Computed properties of Mn2Ni4PbGa (R-3m)

Mn2Ni4PbGa was built from Mn2Ni4InGa (R-3m; itself made from Ni2MnIn by substitution) by replacing In by Pb.

Structure relaxed by PBEsol in the program VASP. Also run on that structure: r2SCAN (VASP). Relaxed separately: the machine-learned potential MACE-MPA-0.

Computing times, on virtual CPUs of a shared Intel Xeon server
Method | k-points | One run
PBEsol (VASP) | 10×10×10 | 2.6 min on 8 CPUs
r2SCAN (VASP) | 10×10×10 | 10 min on 6 CPUs
MACE-MPA-0 | n/a | under 1 s on 1 CPU
One run is the wall time to compute the 8-atom cell from scratch, at fixed geometry with those k-points, plus any analysis of its bands, orbitals and charges, which differs between methods.

The formation energy's elemental references include antiferromagnetic fcc Mn. The density of states is a broadened average over interpolated bands, and can be 20% or more from the value at the Fermi level itself. The spins were started parallel, and another order may lie lower.

The crystal is trigonal, R-3m (No. 166, hexagonal axes), with a = 4.130 Å, c = 20.929 Å. Its sites are Mn 6c (0, 0, 0.2539); Ni 6c (0, 0, 0.1136), 6c (0, 0, 0.3706); Ga 3a (0, 0, 0); Pb 3b (0, 0, 1/2).

At 0 K, MACE-MPA-0 finds a vibration that is very soft or unstable.

Formation energy (eV/atom): PBEsol gives −0.070, MACE-MPA-0 gives −0.092
Spin moment per atom (μB): PBEsol gives 1.01, r2SCAN gives 1.11
Volume per atom (Å³): PBEsol gives 12.88, MACE-MPA-0 gives 13.77
Bulk modulus (GPa): MACE-MPA-0 gives 127
Density of states at E_F (states/eV per atom): PBEsol gives 0.58, r2SCAN gives 0.48

It has no band gap in PBEsol, and the states at the Fermi level are mainly Ni d and Mn d.